Relaxed structures: BiSbTe3

In BiSbTe3, every Te atom was replaced by S or Se. Each began in the structure of BiSbTe3, and the atoms and the lattice relaxed within its symmetry.

BiSbTe3 (Immm), unstable to distortion according to a learned potential, relaxed in r2SCAN (VASP):
{"group": "Immm", "cell": {"a": 4.46, "b": 6.388, "c": 23.108}, "sites": [["Bi", "4j", 0, 0.5, 0.1019], ["Sb", "4j", 0, 0.5, 0.3033], ["Te", "2b", 0, 0.5, 0.5], ["Te", "2c", 0, 0, 0.5], ["Te", "4i", 0, 0, 0.1081], ["Te", "4i", 0, 0, 0.302]]}

BiSbTe3 (Immm), unstable to distortion according to a learned potential, relaxed in PBEsol (VASP):
{"group": "Immm", "cell": {"a": 4.4, "b": 6.301, "c": 22.809}, "sites": [["Bi", "4j", 0, 0.5, 0.102], ["Sb", "4j", 0, 0.5, 0.3024], ["Te", "2b", 0, 0.5, 0.5], ["Te", "2c", 0, 0, 0.5], ["Te", "4i", 0, 0, 0.1059], ["Te", "4i", 0, 0, 0.2994]]}

BiSbTe3 (Immm), unstable to distortion according to a learned potential, relaxed in LDA (SIESTA):
{"group": "Immm", "cell": {"a": 4.414, "b": 6.302, "c": 22.697}, "sites": [["Bi", "4j", 0, 0.5, 0.1017], ["Sb", "4j", 0, 0.5, 0.3021], ["Te", "2b", 0, 0.5, 0.5], ["Te", "2c", 0, 0, 0.5], ["Te", "4i", 0, 0, 0.1057], ["Te", "4i", 0, 0, 0.2996]]}

BiSbS3 (Immm), unstable to distortion according to a learned potential, relaxed in r2SCAN (VASP):
{"group": "Immm", "cell": {"a": 4.462, "b": 5.073, "c": 22.448}, "sites": [["Bi", "4j", 0, 0.5, 0.0833], ["S", "2b", 0, 0.5, 0.5], ["S", "2c", 0, 0, 0.5], ["S", "4i", 0, 0, 0.1401], ["S", "4i", 0, 0, 0.3389], ["Sb", "4j", 0, 0.5, 0.3021]]}

BiSbS3 (Immm), unstable to distortion according to a learned potential, relaxed in PBEsol (VASP):
{"group": "Immm", "cell": {"a": 4.448, "b": 5.046, "c": 21.137}, "sites": [["Bi", "4j", 0, 0.5, 0.0863], ["S", "2b", 0, 0.5, 0.5], ["S", "2c", 0, 0, 0.5], ["S", "4i", 0, 0, 0.1447], ["S", "4i", 0, 0, 0.3308], ["Sb", "4j", 0, 0.5, 0.2908]]}

BiSbS3 (Immm), unstable to distortion according to a learned potential, relaxed in LDA (SIESTA) (doubtful: it relaxed to a cell whose proportions differ from the given one's by over 8%):
{"group": "Immm", "cell": {"a": 4.447, "b": 5.126, "c": 20.734}, "sites": [["Bi", "4j", 0, 0.5, 0.0874], ["S", "2b", 0, 0.5, 0.5], ["S", "2c", 0, 0, 0.5], ["S", "4i", 0, 0, 0.1429], ["S", "4i", 0, 0, 0.3266], ["Sb", "4j", 0, 0.5, 0.2877]]}

BiSbSe3 (Immm), unstable to distortion according to a learned potential, relaxed in PBEsol (VASP):
{"group": "Immm", "cell": {"a": 3.984, "b": 5.915, "c": 22.078}, "sites": [["Bi", "4j", 0, 0.5, 0.1003], ["Sb", "4j", 0, 0.5, 0.3074], ["Se", "2b", 0, 0.5, 0.5], ["Se", "2c", 0, 0, 0.5], ["Se", "4i", 0, 0, 0.1031], ["Se", "4i", 0, 0, 0.3017]]}

BiSbSe3 (Immm), unstable to distortion according to a learned potential, relaxed in LDA (SIESTA):
{"group": "Immm", "cell": {"a": 4.024, "b": 5.944, "c": 21.994}, "sites": [["Bi", "4j", 0, 0.5, 0.0998], ["Sb", "4j", 0, 0.5, 0.3065], ["Se", "2b", 0, 0.5, 0.5], ["Se", "2c", 0, 0, 0.5], ["Se", "4i", 0, 0, 0.1033], ["Se", "4i", 0, 0, 0.3022]]}
